Computed properties of Mn5Co4Pt (P4/mmm)

This crystal was modelled from Fe5Co4Ni (P4/mmm; itself made from CoFe by substitution) by replacing Fe by Mn, then replacing Ni by Pt.

Method
PBEsol: plane-wave DFT (VASP), gave the structure
PET-OMat-S: machine-learned potential, relaxed for itself
revTPSS: meta-GGA DFT (VASP), at the PBEsol geometry

Computing times, on virtual CPUs of a shared server
Method | k-points | One run
PBEsol (VASP) | 12×12×2 | 4.5 min on 16 CPUs
revTPSS (VASP) | 12×12×2 | 29 min on 12 CPUs
PET-OMat-S | n/a | under 1 s on 1 CPU
One run is the wall time to compute the 10-atom cell from scratch, at fixed geometry with those k-points, plus any analysis of its bands, orbitals and charges, which differs between methods.

The density of states is a broadened average over interpolated bands, and can be 20% or more from the value at the Fermi level itself. The formation energy's elemental references include antiferromagnetic fcc Mn. The spins were started parallel, and another order may lie lower.

Structure
The crystal is tetragonal (P4/mmm). Its primitive cell in POSCAR format:
Mn5Co4Pt
1.0
2.8522 0 0
0 2.8522 0
0 0 14.4894
Mn Co Pt
5 4 1
Direct
0 0 0.8831
0 0 0.1169
0 0 0.3092
0 0 0.5
0 0 0.6908
0.5 0.5 0.2127
0.5 0.5 0.4047
0.5 0.5 0.5953
0.5 0.5 0.7873
0.5 0.5 0

Properties
Property | PBEsol | PET-OMat-S | revTPSS
Formation energy (eV/atom) | −0.020 | −0.112 | n/a
Spin moment per atom (μB) | 2.09 | n/a | 2.11
Volume per atom (Å³) | 11.79 | 12.34 | n/a
Bulk modulus (GPa) | n/a | 198 | n/a
Density of states at E_F (states/eV per atom) | 0.76 | n/a | 0.66

It has no band gap in PBEsol, and the states at the Fermi level are mainly Mn d and Co d.

Stability
At 0 K, PET-OMat-S finds no imaginary vibration in a supercell of 40 atoms.